Relaxed structures: MgCdZnSe3

One point defect at a time was put into MgCdZnSe3: Cd vacancy; Zn-on-Cd antisite; H interstitial. The perfect cell has 36 atoms. Its lattice was held, and the atoms relaxed.

A neutral Zn-on-Cd antisite in MgCdZnSe3 (P63mc), 36-atom cell, relaxed in r2SCAN:
{"group": "P31m", "cell": {"a": 7.235, "c": 20.593}, "sites": [["Cd", "2b", "1/3", "2/3", 0.4991], ["Cd", "3c", 0, 0.6652, 0.9998], ["Mg", "1a", 0, 0, 0.1695], ["Mg", "2b", "1/3", "2/3", 0.1723], ["Mg", "3c", 0, 0.6712, 0.6671], ["Se", "1a", 0, 0, 0.2954], ["Se", "1a", 0, 0, 0.619], ["Se", "1a", 0, 0, 0.9511], ["Se", "2b", "1/3", "2/3", 0.2989], ["Se", "2b", "1/3", "2/3", 0.6279], ["Se", "2b", "1/3", "2/3", 0.9495], ["Se", "3c", 0, 0.6651, 0.129], ["Se", "3c", 0, 0.6685, 0.7935], ["Se", "3c", 0, 0.6844, 0.4545], ["Zn", "1a", 0, 0, 0.498], ["Zn", "1a", 0, 0, 0.8316], ["Zn", "2b", "1/3", "2/3", 0.8296], ["Zn", "3c", 0, 0.6703, 0.3347]]}

A neutral Zn-on-Cd antisite in MgCdZnSe3 (P63mc), 36-atom cell, relaxed in PBEsol:
{"group": "P31m", "cell": {"a": 7.196, "c": 20.477}, "sites": [["Cd", "2b", "1/3", "2/3", 0.5011], ["Cd", "3c", 0, 0.6651, 0.0004], ["Mg", "1a", 0, 0, 0.8306], ["Mg", "2b", "1/3", "2/3", 0.8277], ["Mg", "3c", 0, 0.6716, 0.3328], ["Se", "1a", 0, 0, 0.0486], ["Se", "1a", 0, 0, 0.3818], ["Se", "1a", 0, 0, 0.704], ["Se", "2b", "1/3", "2/3", 0.0503], ["Se", "2b", "1/3", "2/3", 0.3727], ["Se", "2b", "1/3", "2/3", 0.7006], ["Se", "3c", 0, 0.665, 0.8718], ["Se", "3c", 0, 0.6684, 0.2058], ["Se", "3c", 0, 0.6838, 0.5454], ["Zn", "1a", 0, 0, 0.1681], ["Zn", "1a", 0, 0, 0.5024], ["Zn", "2b", "1/3", "2/3", 0.1702], ["Zn", "3c", 0, 0.6701, 0.6652]]}

A neutral H interstitial in MgCdZnSe3 (P63mc), 36-atom cell, relaxed in r2SCAN:
{"group": "P31m", "cell": {"a": 7.235, "c": 20.593}, "sites": [["Cd", "3c", 0, 0.3336, 0.0011], ["Cd", "3c", 0, 0.7103, 0.5022], ["H", "1a", 0, 0, 0.5121], ["Mg", "3c", 0, 0.3319, 0.6716], ["Mg", "3c", 0, 0.6676, 0.1709], ["Se", "3c", 0, 0.3335, 0.7972], ["Se", "3c", 0, 0.3341, 0.1296], ["Se", "3c", 0, 0.3678, 0.4513], ["Se", "3c", 0, 0.6657, 0.6304], ["Se", "3c", 0, 0.6669, 0.9523], ["Se", "3c", 0, 0.6699, 0.2965], ["Zn", "3c", 0, 0.3365, 0.3328], ["Zn", "3c", 0, 0.6668, 0.833]]}

A neutral H interstitial in MgCdZnSe3 (P63mc), 36-atom cell, relaxed in PBEsol:
{"group": "P31m", "cell": {"a": 7.196, "c": 20.477}, "sites": [["Cd", "3c", 0, 0.3336, 0.9991], ["Cd", "3c", 0, 0.7099, 0.4981], ["H", "1a", 0, 0, 0.4894], ["Mg", "3c", 0, 0.3315, 0.3284], ["Mg", "3c", 0, 0.6677, 0.829], ["Se", "3c", 0, 0.3336, 0.2022], ["Se", "3c", 0, 0.3341, 0.8711], ["Se", "3c", 0, 0.3677, 0.5483], ["Se", "3c", 0, 0.6655, 0.3705], ["Se", "3c", 0, 0.6669, 0.0475], ["Se", "3c", 0, 0.6697, 0.7027], ["Zn", "3c", 0, 0.336, 0.6669], ["Zn", "3c", 0, 0.6669, 0.1668]]}
